Relaxed structures: MoGa4

In MoGa4 at 2 GPa, every Ga atom was replaced by Al or In. Each began in the structure of MoGa4, and the atoms and the lattice relaxed at 2 GPa within its symmetry.

MoAl4 (Immm), at 2 GPa, spin-polarized, relaxed in PBEsol (VASP):
{"group": "Immm", "cell": {"a": 4.246, "b": 5.513, "c": 7.36}, "sites": [["Al", "8l", 0, 0.2469, 0.3344], ["Mo", "2a", 0, 0, 0]]}

MoIn4 (Immm), at 2 GPa, spin-polarized, relaxed in PBEsol (VASP):
{"group": "Immm", "cell": {"a": 4.67, "b": 6.053, "c": 8.027}, "sites": [["In", "8l", 0, 0.248, 0.3335], ["Mo", "2a", 0, 0, 0]]}
